Relaxed structures: InAlN2

In strained InAlN2, one In atom in 8 was replaced by Ge, Sn or Pb. All runs used one cell of 32 atoms, in which the atoms and the lattice normal to the strained plane relaxed.

InAlN2 (I-42d), under +1.2% of biaxial strain in the (001) plane (on the ordered crystal's own axes), relaxed in PBEsol (VASP):
{"group": "I-42d", "cell": {"a": 4.756, "c": 9.064}, "sites": [["Al", "4a", 0, 0, 0], ["In", "4b", 0, 0, 0.5], ["N", "8d", 0.2028, 0.75, 0.125]]}

Ge substituting for In in InAlN2 (I-42d), under +1.2% of biaxial strain in the (001) plane (on the ordered crystal's own axes), 1 in 8, relaxed in PBEsol (VASP):
{"group": "I-4", "cell": {"a": 6.726, "c": 18.001}, "sites": [["Al", "4e", 0, 0, 0.2473], ["Al", "4f", 0, 0.5, 0.5018], ["Al", "8g", 0.2452, 0.2492, 0.6239], ["Ge", "2b", 0, 0, 0.5], ["In", "2a", 0, 0, 0], ["In", "2c", 0, 0.5, 0.25], ["In", "2d", 0, 0.5, 0.75], ["In", "8g", 0.2459, 0.7511, 0.6244], ["N", "8g", 0.0231, 0.7502, 0.4442], ["N", "8g", 0.0236, 0.7257, 0.9377], ["N", "8g", 0.0243, 0.2299, 0.1844], ["N", "8g", 0.0246, 0.2238, 0.6886]]}

Sn substituting for In in InAlN2 (I-42d), under +1.2% of biaxial strain in the (001) plane (on the ordered crystal's own axes), 1 in 8, relaxed in PBEsol (VASP):
{"group": "I-4", "cell": {"a": 6.726, "c": 18.234}, "sites": [["Al", "4e", 0, 0, 0.2498], ["Al", "4f", 0, 0.5, 0.5013], ["Al", "8g", 0.2486, 0.7494, 0.8745], ["In", "2a", 0, 0, 0], ["In", "2c", 0, 0.5, 0.25], ["In", "2d", 0, 0.5, 0.75], ["In", "8g", 0.2478, 0.2501, 0.8743], ["N", "8g", 0.0235, 0.7303, 0.4388], ["N", "8g", 0.0241, 0.2267, 0.1872], ["N", "8g", 0.0241, 0.2256, 0.6877], ["N", "8g", 0.0247, 0.7262, 0.9375], ["Sn", "2b", 0, 0, 0.5]]}

Pb substituting for In in InAlN2 (I-42d), under +1.2% of biaxial strain in the (001) plane (on the ordered crystal's own axes), 1 in 8, spin-polarized, relaxed in PBEsol (VASP):
{"group": "I-4", "cell": {"a": 6.726, "c": 18.332}, "sites": [["Al", "4e", 0, 0, 0.2517], ["Al", "4f", 0, 0.5, 0.5003], ["Al", "8g", 0.2473, 0.7523, 0.8736], ["In", "2a", 0, 0, 0], ["In", "2c", 0, 0.5, 0.25], ["In", "2d", 0, 0.5, 0.75], ["In", "8g", 0.2474, 0.7524, 0.1262], ["N", "8g", 0.0233, 0.2276, 0.6869], ["N", "8g", 0.0237, 0.7142, 0.4337], ["N", "8g", 0.0238, 0.224, 0.1893], ["N", "8g", 0.0241, 0.7266, 0.9375], ["Pb", "2b", 0, 0, 0.5]]}
